Relaxed structures: ZrNiAuAl

Films of ZrNiAuAl with (10-10) faces were cut to different thicknesses. Each has the bulk's composition, and bare surfaces. The in-plane lattice was held at the bulk's, and all atoms relaxed.

The (10-10) surface of ZrNiAuAl (P-3m1), 3.7 Å film, relaxed in r2SCAN:
8
Lattice="4.2626 0 0 0 8.3882 0 0 0 15.4533" pbc="T T F"
Au 0 5.056 6.283
Ni 0 7.66 6.612
Zr 0 1.987 6.853
Al 2.131 0 7.727
Al 2.131 4.194 7.727
Zr 0 6.401 8.6
Ni 0 0.728 8.841
Au 0 3.333 9.171

The (10-10) surface of ZrNiAuAl (P-3m1), 3.7 Å film, relaxed in PBEsol:
8
Lattice="4.2493 0 0 0 8.2998 0 0 0 15.4533" pbc="T T F"
Au 0 4.994 6.304
Ni 0 7.581 6.621
Zr 0 1.97 6.84
Al 2.125 0 7.727
Al 2.125 4.15 7.727
Zr 0 6.33 8.613
Ni 0 0.719 8.833
Au 0 3.306 9.149

The (10-10) surface of ZrNiAuAl (P-3m1), 7.4 Å film, relaxed in r2SCAN:
16
Lattice="4.2626 0 0 0 8.3882 0 0 0 19.1333" pbc="T T F"
Au 0 5.178 6.461
Zr 0 1.961 6.825
Ni 0 7.718 6.792
Al 2.131 4.01 7.394
Al 2.131 0.023 7.711
Ni 0 0.658 9.01
Zr 0 6.468 8.978
Au 0 3.411 9.133
Au 2.131 4.977 10.001
Ni 2.131 7.731 10.123
Zr 2.131 1.92 10.155
Al 0 8.365 11.422
Al 0 4.378 11.739
Ni 2.131 0.67 12.341
Zr 2.131 6.427 12.308
Au 2.131 3.21 12.673

The (10-10) surface of ZrNiAuAl (P-3m1), 7.4 Å film, relaxed in PBEsol:
16
Lattice="4.2493 0 0 0 8.2998 0 0 0 19.1333" pbc="T T F"
Au 0 5.108 6.473
Zr 0 1.943 6.83
Ni 0 7.639 6.8
Al 2.125 3.966 7.408
Al 2.125 0.016 7.716
Ni 0 0.656 9.012
Zr 0 6.391 8.98
Au 0 3.379 9.13
Au 2.125 4.921 10.004
Ni 2.125 7.643 10.121
Zr 2.125 1.909 10.154
Al 0 8.284 11.417
Al 0 4.334 11.726
Ni 2.125 0.661 12.333
Zr 2.125 6.357 12.303
Au 2.125 3.192 12.66

The (10-10) surface of ZrNiAuAl (P-3m1), 11.0 Å film, relaxed in r2SCAN:
24
Lattice="4.2626 0 0 0 8.3882 0 0 0 22.8133" pbc="T T F"
Au 0 5.16 6.488
Zr 0 1.888 6.705
Ni 0 7.682 6.817
Al 2.131 3.916 7.369
Al 2.131 0.028 7.765
Ni 0 0.664 9.004
Au 0 3.378 8.976
Zr 0 6.485 8.995
Au 2.131 4.977 10.083
Zr 2.131 1.928 10.219
Ni 2.131 7.753 10.205
Al 0 0 11.407
Al 0 4.194 11.407
Ni 2.131 0.635 12.608
Zr 2.131 6.461 12.594
Au 2.131 3.411 12.73
Zr 0 1.903 13.818
Au 0 5.01 13.837
Ni 0 7.724 13.809
Al 2.131 8.361 15.048
Al 2.131 4.472 15.445
Ni 0 0.706 15.996
Zr 0 6.501 16.108
Au 0 3.229 16.326

The (10-10) surface of ZrNiAuAl (P-3m1), 11.0 Å film, relaxed in PBEsol:
24
Lattice="4.2493 0 0 0 8.2998 0 0 0 22.8133" pbc="T T F"
Au 0 5.091 6.509
Zr 0 1.874 6.712
Ni 0 7.606 6.83
Al 2.125 3.872 7.388
Al 2.125 0.027 7.776
Ni 0 0.666 9.009
Au 0 3.346 8.981
Zr 0 6.409 9.004
Au 2.125 4.921 10.083
Zr 2.125 1.915 10.226
Ni 2.125 7.667 10.21
Al 0 0 11.407
Al 0 4.15 11.407
Ni 2.125 0.633 12.604
Zr 2.125 6.385 12.588
Au 2.125 3.379 12.73
Zr 0 1.891 13.81
Au 0 4.954 13.833
Ni 0 7.633 13.804
Al 2.125 8.273 15.037
Al 2.125 4.428 15.425
Ni 0 0.694 15.983
Zr 0 6.426 16.101
Au 0 3.208 16.304
